Relaxed structures from a DFT study of interstitial H in Al2O3 (R-3c)

They can include metastable forms, forms that only their symmetry keeps from distorting, and reference structures, such as a clean host or a free molecule. Many lattices were held, and may come from another functional.

A supercell with the defect (32 Al, 1 H and 48 O atoms, charge +1), relaxed in r2SCAN:
81
Lattice="-4.7539 -8.2341 0 -9.5079 0 0 -4.7539 -2.7447 -8.6536" pbc="T T T"
Al -7.112 -4.116 -8.456
Al -14.27 -8.227 -8.412
Al -9.505 -8.222 -8.41
Al -11.907 -4.123 -8.431
O -13.346 -9.608 -7.561
O -8.602 -9.594 -7.569
O -15.916 -8.345 -7.565
O -11.159 -8.322 -7.583
O -13.535 -6.745 -7.573
O -8.779 -6.722 -7.564
O -10.95 -5.462 -7.566
O -6.215 -5.479 -7.573
O -13.541 -4.227 -7.572
O -11.219 -2.624 -7.597
O -6.401 -2.627 -7.579
O -8.743 -4.164 -7.515
Al -9.637 -2.688 -6.798
Al -7.125 -6.851 -6.73
Al -11.886 -6.832 -6.732
Al -4.75 -2.748 -6.731
Al -11.831 -9.53 -6.3
Al -14.263 -5.491 -6.25
Al -16.675 -9.583 -6.249
Al -9.508 -5.491 -6.231
H -7.853 -3.463 -6.241
O -7.92 -2.819 -5.477
O -14.974 -9.741 -5.425
O -10.232 -9.714 -5.412
O -12.608 -8.13 -5.415
O -7.865 -8.112 -5.403
O -15.183 -6.865 -5.407
O -10.43 -6.858 -5.406
O -12.611 -5.604 -5.412
O -7.848 -5.581 -5.391
O -10.222 -3.981 -5.41
O -5.477 -4.016 -5.392
O -12.805 -2.742 -5.408
Al -14.254 -8.241 -4.578
Al -9.513 -8.23 -4.559
Al -11.9 -4.125 -4.566
Al -7.053 -4.192 -4.442
Al -11.883 -6.864 -4.083
Al -7.131 -6.889 -4.082
Al -9.565 -2.774 -4.05
Al -4.744 -2.74 -4.084
O -6.201 -8.255 -3.256
O -8.763 -1.301 -3.295
O -10.965 -8.239 -3.246
O -13.531 -6.988 -3.248
O -8.779 -6.973 -3.241
O -11.156 -5.374 -3.25
O -6.399 -5.411 -3.209
O -8.579 -4.114 -3.246
O -3.838 -4.123 -3.241
O -11.182 -2.86 -3.238
O -6.392 -2.87 -3.23
O -4.03 -1.258 -3.246
Al -9.512 -5.494 -2.4
Al -4.742 -5.503 -2.394
Al -7.13 -1.377 -2.411
Al -2.389 -1.37 -2.412
Al -14.266 -8.237 -1.932
Al -9.515 -8.233 -1.923
Al -11.892 -4.116 -1.918
Al -7.132 -4.118 -1.871
O -12.622 -8.355 -1.101
O -7.858 -8.346 -1.088
O -10.242 -6.753 -1.077
O -5.48 -6.755 -1.082
O -12.81 -5.485 -1.08
O -8.06 -5.491 -1.074
O -10.24 -4.228 -1.083
O -5.481 -4.231 -1.068
O -7.863 -2.634 -1.077
O -3.114 -2.627 -1.072
O -10.426 -1.379 -1.097
O -5.671 -1.37 -1.069
Al -11.902 -6.861 -0.255
Al -7.131 -6.864 -0.264
Al -9.514 -2.748 -0.237
Al -4.76 -2.748 -0.24

A supercell with the defect (64 Al, 1 H and 96 O atoms, charge +1), relaxed in r2SCAN:
161
Lattice="9.5079 -5.4894 -4.3268 0 10.9788 -4.3268 9.5079 5.4894 4.3268" pbc="T T T"
O 7.869 5.604 -7.579
Al 9.525 5.485 -6.731
Al 7.192 6.933 -6.305
Al 11.889 6.861 -6.254
Al 9.515 2.743 -6.248
H 6.411 4.766 -6.241
O 6.347 5.414 -5.48
O 8.586 1.376 -5.405
O 11.163 2.633 -5.409
O 6.414 2.657 -5.392
O 8.791 4.218 -5.392
O 10.969 5.489 -5.408
O 13.533 6.749 -5.406
O 8.79 6.753 -5.415
O 6.409 8.331 -5.417
O 11.161 8.345 -5.409
O 15.905 8.354 -5.4
O 3.837 9.598 -5.411
O 13.351 9.612 -5.395
Al 9.512 -0.001 -4.569
Al 11.893 4.115 -4.566
Al 4.76 8.227 -4.573
Al 9.51 8.236 -4.566
Al 14.255 8.224 -4.575
Al 7.216 4.043 -4.441
Al 9.519 -2.742 -4.098
Al 7.131 1.347 -4.084
Al 11.886 1.373 -4.084
Al 9.53 5.494 -4.084
Al 14.266 5.494 -4.086
Al 2.384 9.604 -4.086
Al 7.136 9.602 -4.085
Al 11.866 9.597 -4.106
Al 16.661 9.608 -4.133
Al 4.699 5.46 -4.048
O 7.861 -2.842 -3.262
O 5.503 6.931 -3.292
O 3.308 8.218 -3.254
O 8.053 8.225 -3.25
O 12.557 11.095 -3.268
O 10.431 -4.117 -3.248
O 5.484 -1.26 -3.247
O 10.237 -1.263 -3.25
O 8.056 -0.003 -3.246
O 12.808 0 -3.246
O 5.486 1.262 -3.243
O 10.239 1.26 -3.244
O 7.868 2.825 -3.209
O 12.616 2.857 -3.246
O 5.687 4.12 -3.247
O 10.434 4.116 -3.24
O 15.183 4.122 -3.246
O 3.084 5.376 -3.24
O 7.876 5.363 -3.234
O 12.619 5.385 -3.245
O 17.364 5.383 -3.245
O 0.725 6.973 -3.243
O 10.245 6.977 -3.248
O 14.994 6.999 -3.241
O 17.558 8.247 -3.244
O 12.823 8.256 -3.24
O 0.733 9.493 -3.242
O 5.486 9.478 -3.248
O 10.23 9.495 -3.249
O 15.03 9.56 -3.188
O 3.109 11.087 -3.246
O 7.855 11.087 -3.244
O 5.674 12.348 -3.241
O 15.181 12.349 -3.238
Al 14.137 11.036 -2.471
Al 7.129 -1.354 -2.405
Al 11.883 -1.371 -2.412
Al 4.754 2.739 -2.398
Al 9.527 2.737 -2.388
Al 14.263 2.748 -2.408
Al 2.37 6.865 -2.396
Al 7.137 6.855 -2.404
Al 11.891 6.867 -2.404
Al 16.647 6.868 -2.404
Al 4.757 10.971 -2.405
Al 9.5 10.977 -2.405
Al 4.752 -0.002 -1.921
Al 9.508 -0.002 -1.925
Al 14.26 0.003 -1.928
Al 2.372 4.114 -1.919
Al 7.135 4.115 -1.867
Al 11.889 4.124 -1.924
Al 16.64 4.123 -1.929
Al 4.752 8.233 -1.925
Al 9.507 8.234 -1.925
Al 14.263 8.232 -1.909
Al 7.128 12.353 -1.92
Al 11.849 12.369 -1.922
O 8.585 -1.377 -1.086
O 1.653 -0.113 -1.082
O 6.402 -0.118 -1.081
O 11.154 -0.113 -1.091
O 15.913 -0.109 -1.088
O 4.027 1.482 -1.082
O 8.784 1.479 -1.074
O 13.533 1.483 -1.076
O 1.458 2.742 -1.085
O 6.209 2.74 -1.073
O 10.966 2.75 -1.081
O 15.716 2.748 -1.085
O 4.028 4.006 -1.087
O 8.785 4.005 -1.069
O 13.534 4.008 -1.081
O 18.289 4.008 -1.087
O 1.65 5.601 -1.08
O 6.402 5.601 -1.079
O 11.162 5.606 -1.082
O 15.909 5.609 -1.084
O 3.839 6.858 -1.091
O 8.589 6.86 -1.085
O 13.345 6.868 -1.079
O 6.4 8.117 -1.094
O 11.161 8.127 -1.089
O 4.028 9.716 -1.086
O 8.778 9.718 -1.084
O 13.551 9.744 -1.084
O 6.209 10.981 -1.08
O 10.964 10.982 -1.083
O 8.777 12.242 -1.079
O 13.553 12.216 -1.097
O 11.157 13.838 -1.075
Al 11.871 1.377 -0.253
Al 16.64 1.377 -0.271
Al 2.379 1.369 -0.242
Al 7.133 1.364 -0.235
Al 4.751 5.489 -0.239
Al 9.516 5.495 -0.239
Al 14.26 5.491 -0.239
Al 7.129 9.604 -0.245
Al 11.868 9.603 -0.241
Al 9.51 13.722 -0.236
Al 4.753 2.741 0.244
Al 9.503 2.749 0.249
Al 14.258 2.754 0.233
Al 7.131 6.864 0.24
Al 11.887 6.863 0.241
Al 9.502 10.98 0.241
O 10.416 1.38 1.086
O 3.107 2.634 1.084
O 7.854 2.633 1.085
O 12.613 2.628 1.088
O 5.481 4.228 1.08
O 10.24 4.231 1.084
O 8.054 5.492 1.079
O 12.809 5.491 1.082
O 5.482 6.752 1.081
O 10.239 6.754 1.079
O 7.856 8.348 1.076
O 12.619 8.352 1.074
O 10.425 9.605 1.077
Al 7.13 4.122 1.905
Al 11.888 4.122 1.922
Al 9.505 8.235 1.916
Al 9.515 5.49 2.4
O 8.591 4.116 3.239
O 8.782 6.973 3.239

A supercell with the defect (32 Al, 1 H and 48 O atoms, charge +1), relaxed in HSE06:
81
Lattice="-4.7509 -8.2288 0 -9.5018 0 0 -4.7509 -2.7429 -8.6486" pbc="T T T"
Al -7.103 -4.114 -8.452
Al -14.256 -8.222 -8.408
Al -9.494 -8.217 -8.406
Al -11.895 -4.121 -8.427
O -13.333 -9.602 -7.558
O -8.591 -9.587 -7.567
O -15.901 -8.34 -7.562
O -11.147 -8.317 -7.58
O -13.522 -6.74 -7.57
O -8.768 -6.717 -7.561
O -10.938 -5.459 -7.563
O -6.206 -5.475 -7.57
O -13.528 -4.225 -7.57
O -11.207 -2.623 -7.595
O -6.392 -2.625 -7.577
O -8.733 -4.161 -7.512
Al -9.627 -2.686 -6.797
Al -11.874 -6.828 -6.73
Al -7.116 -6.846 -6.728
Al -4.742 -2.747 -6.729
Al -11.817 -9.524 -6.298
Al -16.659 -9.577 -6.246
Al -14.249 -5.487 -6.247
Al -9.496 -5.487 -6.228
H -7.839 -3.458 -6.239
O -7.907 -2.818 -5.478
O -14.959 -9.736 -5.423
O -10.22 -9.708 -5.41
O -12.595 -8.125 -5.414
O -7.855 -8.107 -5.402
O -15.169 -6.862 -5.406
O -10.419 -6.853 -5.405
O -12.598 -5.6 -5.41
O -7.837 -5.578 -5.389
O -10.21 -3.978 -5.408
O -5.467 -4.014 -5.39
O -12.792 -2.74 -5.407
Al -14.239 -8.236 -4.578
Al -9.502 -8.225 -4.559
Al -11.888 -4.123 -4.566
Al -7.042 -4.191 -4.44
Al -11.87 -6.86 -4.081
Al -7.121 -6.886 -4.08
Al -4.736 -2.739 -4.082
Al -9.555 -2.773 -4.047
O -6.192 -8.25 -3.256
O -8.753 -1.301 -3.295
O -10.953 -8.234 -3.246
O -13.518 -6.984 -3.248
O -8.769 -6.969 -3.24
O -11.144 -5.37 -3.249
O -6.39 -5.408 -3.208
O -8.568 -4.111 -3.246
O -3.831 -4.121 -3.241
O -11.17 -2.859 -3.237
O -6.382 -2.869 -3.229
O -4.023 -1.257 -3.246
Al -9.501 -5.491 -2.402
Al -4.733 -5.5 -2.395
Al -7.121 -1.376 -2.413
Al -2.383 -1.369 -2.413
Al -14.253 -8.232 -1.931
Al -9.504 -8.228 -1.923
Al -11.879 -4.114 -1.917
Al -7.122 -4.116 -1.869
O -12.61 -8.35 -1.102
O -7.848 -8.341 -1.089
O -5.472 -6.751 -1.084
O -10.231 -6.749 -1.078
O -12.797 -5.482 -1.08
O -8.05 -5.488 -1.074
O -10.228 -4.226 -1.084
O -5.472 -4.229 -1.068
O -7.853 -2.632 -1.077
O -3.108 -2.625 -1.073
O -10.415 -1.379 -1.098
O -5.663 -1.369 -1.07
Al -11.89 -6.857 -0.258
Al -7.122 -6.86 -0.267
Al -9.504 -2.746 -0.239
Al -4.752 -2.746 -0.242

A supercell with the defect (32 Al, 1 H and 48 O atoms, charge +1), relaxed in PBEsol:
81
Lattice="-4.7727 -8.2666 0 -9.5455 0 0 -4.7727 -2.7555 -8.6721" pbc="T T T"
Al -7.131 -4.131 -8.473
Al -14.321 -8.259 -8.429
Al -9.538 -8.255 -8.426
Al -11.949 -4.14 -8.447
O -13.392 -9.645 -7.579
O -8.629 -9.631 -7.587
O -15.975 -8.38 -7.582
O -11.199 -8.357 -7.601
O -13.584 -6.769 -7.59
O -8.809 -6.745 -7.582
O -10.984 -5.483 -7.583
O -6.232 -5.5 -7.591
O -13.59 -4.246 -7.59
O -11.262 -2.632 -7.614
O -6.42 -2.635 -7.599
O -8.763 -4.176 -7.521
Al -11.928 -6.861 -6.751
Al -9.673 -2.693 -6.815
Al -7.148 -6.877 -6.749
Al -4.764 -2.759 -6.749
Al -16.737 -9.62 -6.26
Al -11.875 -9.574 -6.311
Al -14.314 -5.512 -6.262
H -7.911 -3.499 -6.277
Al -9.541 -5.513 -6.24
O -7.952 -2.836 -5.493
O -15.03 -9.78 -5.436
O -10.267 -9.756 -5.424
O -12.652 -8.162 -5.428
O -7.892 -8.141 -5.416
O -15.24 -6.892 -5.42
O -10.469 -6.886 -5.419
O -12.654 -5.628 -5.425
O -7.873 -5.606 -5.404
O -10.259 -3.995 -5.424
O -5.491 -4.031 -5.405
O -12.853 -2.752 -5.421
Al -14.305 -8.272 -4.592
Al -9.546 -8.263 -4.573
Al -11.942 -4.141 -4.581
Al -7.076 -4.207 -4.459
Al -11.925 -6.891 -4.09
Al -7.154 -6.915 -4.088
Al -9.594 -2.786 -4.06
Al -4.757 -2.751 -4.091
O -11.001 -8.271 -3.254
O -6.218 -8.287 -3.265
O -13.58 -7.017 -3.257
O -11.196 -5.393 -3.258
O -8.605 -4.131 -3.254
O -8.793 -1.303 -3.304
O -4.042 -1.261 -3.254
O -8.81 -7.002 -3.249
O -6.421 -5.43 -3.217
O -3.846 -4.139 -3.249
O -11.221 -2.873 -3.246
O -6.412 -2.882 -3.237
Al -9.544 -5.516 -2.41
Al -4.755 -5.524 -2.404
Al -7.153 -1.382 -2.421
Al -2.392 -1.375 -2.423
Al -14.316 -8.27 -1.935
Al -9.546 -8.265 -1.925
Al -11.933 -4.132 -1.921
Al -7.155 -4.135 -1.875
O -12.665 -8.39 -1.104
O -7.882 -8.381 -1.092
O -10.277 -6.778 -1.08
O -5.495 -6.781 -1.086
O -12.857 -5.506 -1.083
O -8.089 -5.513 -1.078
O -5.496 -4.251 -1.072
O -10.273 -4.247 -1.087
O -7.887 -2.643 -1.081
O -3.121 -2.635 -1.075
O -10.463 -1.386 -1.102
O -5.687 -1.375 -1.069
Al -11.944 -6.887 -0.26
Al -7.153 -6.89 -0.268
Al -9.546 -2.759 -0.243
Al -4.773 -2.762 -0.247
